Relaxed structures: CaSnO3

One point defect at a time was put into CaSnO3: O vacancy (next to 2 Ca and 2 Sn); Ca vacancy; Sn interstitial. The perfect cell has 40 atoms. Its lattice was held, and the atoms relaxed.

CaSnO3 (P21/c), relaxed in PBEsol:
{"group": "P2_1/c", "cell": {"a": 6.403, "b": 5.523, "c": 7.309, "beta": 95.63}, "sites": [["Ca", "4e", 0.1121, 0.2283, 0.1633], ["O", "4e", 0.1092, 0.6787, 0.6121], ["O", "4e", 0.3034, 0.0871, 0.4498], ["O", "4e", 0.4299, 0.5591, 0.3319], ["Sn", "4e", 0.4052, 0.7372, 0.0755]]}

A neutral O vacancy (next to 2 Ca and 2 Sn) in CaSnO3 (P21/c), 40-atom cell, relaxed in PBEsol:
39
Lattice="-6.4032 5.5225 0.016 6.4032 5.5225 -0.016 0.6989 -5.5225 -7.276" pbc="T T T"
O -1.307 2.268 -6.886
O -1.129 -3.33 -6.821
Sn 3.314 1.496 -6.761
Sn -3.182 1.445 -6.725
O 1.344 1.109 -6.535
O -5.064 0.894 -6.428
Ca 1.309 -1.191 -6.145
O 4.144 -0.357 -6.086
O -2.235 -0.321 -6.01
Ca 1.36 4.214 -6.014
O -3.236 2.442 -4.859
O 3.16 2.495 -4.87
Ca -0.26 1.518 -4.838
Ca 6.242 1.496 -4.813
O -0.265 -1.762 -4.49
O -0.281 3.774 -4.489
Sn -2.215 4.223 -4.203
Sn 4.209 4.214 -4.186
O 2.308 -0.442 -4.038
O 2.306 5.044 -3.937
O -1.594 0.46 -3.27
O -1.638 6.019 -3.313
Sn -3.485 1.315 -3.072
Sn 2.877 1.328 -3.093
O 0.946 1.788 -2.84
O 1.013 7.362 -2.723
Ca -5.515 4.085 -2.555
O -2.482 3.071 -2.447
O 3.95 3.063 -2.416
Ca 0.867 4.016 -2.435
O -3.584 5.855 -1.227
O 2.985 5.857 -1.236
Ca -0.676 6.798 -1.208
Ca -0.567 1.188 -1.148
O 5.857 4.426 -0.791
O -0.706 4.561 -0.783
Sn 3.878 4.052 -0.555
Sn -2.611 3.974 -0.502
O 1.961 3.238 -0.402

A neutral Ca vacancy in CaSnO3 (P21/c), 40-atom cell, spin-polarized, relaxed in PBEsol:
39
Lattice="-6.4032 5.5225 0.016 6.4032 5.5225 -0.016 0.6989 -5.5225 -7.276" pbc="T T T"
O -1.226 -3.278 -6.988
O -1.304 2.308 -6.867
Sn -3.137 1.421 -6.687
Sn 3.249 1.48 -6.724
O -5.038 0.884 -6.452
O 1.303 1.087 -6.435
Ca 1.268 -1.199 -6.094
Ca 1.386 4.171 -6.058
O -2.134 -0.359 -6.012
O 4.168 -0.303 -6.043
Ca 6.111 1.315 -4.943
Ca -0.27 1.559 -4.806
O -3.163 2.41 -4.834
O 3.258 2.438 -4.843
O -0.32 -1.979 -4.631
O -0.295 3.832 -4.482
Sn -2.232 4.207 -4.156
O 2.32 -0.426 -4.099
Sn 4.237 4.187 -4.141
O 2.364 5.024 -3.972
O -1.66 5.99 -3.254
O -1.605 0.45 -3.241
Sn -3.499 1.335 -3.061
Sn 2.868 1.303 -3.074
O 0.922 7.126 -2.977
O 0.998 1.918 -2.874
O -2.411 3.045 -2.414
O 3.958 3.075 -2.37
Ca 0.871 4.136 -2.45
Ca -0.444 1.159 -1.263
O 2.754 5.838 -1.231
O -3.476 5.91 -1.186
Ca -0.583 6.983 -1.225
O -0.649 4.675 -0.797
Sn -2.545 4.089 -0.588
O 5.676 4.582 -0.594
Sn 3.764 4.073 -0.527
O 2.029 8.747 -0.354
O 1.916 3.214 -0.336

A neutral Sn interstitial in CaSnO3 (P21/c), 40-atom cell, relaxed in PBEsol:
41
Lattice="-6.4032 5.5225 0.016 6.4032 5.5225 -0.016 0.6989 -5.5225 -7.276" pbc="T T T"
O 1.577 0.536 -6.958
O -1.229 -3.133 -6.927
O -1.256 2.202 -6.855
Sn 3.307 1.425 -6.746
Sn -3.156 1.501 -6.705
O 1.255 -4.359 -6.594
Ca 1.023 -2.068 -6.359
Ca 1.554 4.491 -6.068
O -2.318 -0.357 -6.035
O 4.43 -0.192 -6.041
Ca -0.03 0.333 -5.505
O -3.608 2.451 -4.898
O 3.227 2.449 -4.845
Ca 6.044 1.285 -4.733
O -0.247 -1.822 -4.466
Sn -0.172 2.795 -4.323
O 0.195 4.766 -4.296
Sn -2.434 4.338 -4.166
Sn 4.27 4.152 -4.097
O 2.062 -0.216 -4.047
O 2.527 5.023 -3.867
O -1.454 0.601 -3.465
Sn -3.43 1.349 -3.159
O -1.877 6.078 -3.146
Sn 2.714 1.472 -3.03
O 0.992 7.108 -2.733
O 0.923 2.342 -2.526
O -3.002 3.224 -2.388
Ca -5.353 3.887 -2.436
O 4.007 3.062 -2.328
Ca 1.127 4.658 -2.054
Ca -0.69 1.166 -1.254
O 3.26 5.933 -1.285
Ca -0.707 6.924 -1.292
O -3.816 5.871 -1.196
O 5.909 4.466 -0.835
O -0.841 4.682 -0.719
Sn -2.709 4.099 -0.56
Sn 4.002 4.1 -0.466
O 2.137 3.361 -0.316
O 1.897 8.693 -0.271
